Relaxed structures: WMoN2

One point defect at a time was put into WMoN2: N vacancy (next to 2 Mo and 4 W); W vacancy; H interstitial. The perfect cell has 32 atoms. Its lattice was held, and the atoms relaxed.

A neutral N vacancy (next to 2 Mo and 4 W) in WMoN2 (Pmm2), 32-atom cell, relaxed in PBE:
{"group": "Fmm2", "cell": {"a": 11.47, "b": 11.509, "c": 9.961}, "sites": [["Mo", "8c", 0, 0.1243, 0.9996], ["Mo", "8c", 0, 0.1245, 0.4973], ["Mo", "16e", 0.2488, 0.1252, 0.9987], ["N", "4a", 0, 0, 0.6671], ["N", "8b", 0.25, 0.25, 0.1671], ["N", "8c", 0, 0.2451, 0.1701], ["N", "8d", 0.1223, 0, 0.9155], ["N", "8d", 0.1262, 0, 0.4125], ["N", "8d", 0.2497, 0, 0.1705], ["N", "16e", 0.1245, 0.2495, 0.9153], ["W", "16e", 0.1244, 0.1231, 0.2507], ["W", "16e", 0.1247, 0.1254, 0.7515]]}

A neutral W vacancy in WMoN2 (Pmm2), 32-atom cell, relaxed in PBE:
{"group": "Fmm2", "cell": {"a": 11.47, "b": 11.509, "c": 9.961}, "sites": [["Mo", "8d", 0.1243, 0, 0.7479], ["Mo", "8d", 0.1258, 0, 0.2471], ["Mo", "16e", 0.1255, 0.2492, 0.2496], ["N", "8c", 0, 0.1224, 0.1657], ["N", "8c", 0, 0.1325, 0.6683], ["N", "16e", 0.1241, 0.1262, 0.9191], ["N", "16e", 0.128, 0.1302, 0.4182], ["N", "16e", 0.2479, 0.1235, 0.6633], ["W", "4a", 0, 0, 0.0016], ["W", "8b", 0.25, 0.25, 0.4986], ["W", "8c", 0, 0.2414, 0.5026], ["W", "8d", 0.249, 0, 0.5004]]}

A neutral H interstitial in WMoN2 (Pmm2), 32-atom cell, relaxed in PBE:
33
Lattice="-5.7352 0 -4.9803 5.7352 0 -4.9803 0 -5.7543 -4.9803" pbc="T T T"
W -1.419 -4.294 -12.405
W 1.434 -4.294 -12.341
N -4.301 -5.748 -10.838
N -1.414 -2.787 -10.814
N 1.434 -2.819 -10.781
Mo -2.758 -4.295 -10.136
Mo -0.051 -4.294 -10.035
Mo 2.919 -4.294 -10.035
Mo 0.017 -1.394 -9.959
H -4.301 -4.293 -9.121
N -0.004 -5.739 -8.284
N 2.872 -5.739 -8.284
N -0.004 -2.85 -8.284
N 2.872 -2.85 -8.284
N -2.85 -2.791 -8.238
N -0.018 -0.042 -8.238
W 1.434 -4.294 -7.476
W -1.448 -4.294 -7.425
W -4.301 -1.415 -7.427
W -1.434 -1.417 -7.443
W 1.434 -1.418 -7.427
W 4.301 -1.417 -7.443
N 1.434 -2.84 -5.858
N -1.454 -2.787 -5.834
N -1.414 -0.047 -5.834
N 1.434 -0.015 -5.801
N 4.281 -0.047 -5.834
Mo -0.109 -4.295 -5.156
Mo -2.884 -1.394 -4.979
Mo 0.017 -1.44 -4.979
Mo 2.851 -1.44 -4.979
N -0.018 -2.791 -3.257
N -2.85 -0.042 -3.258
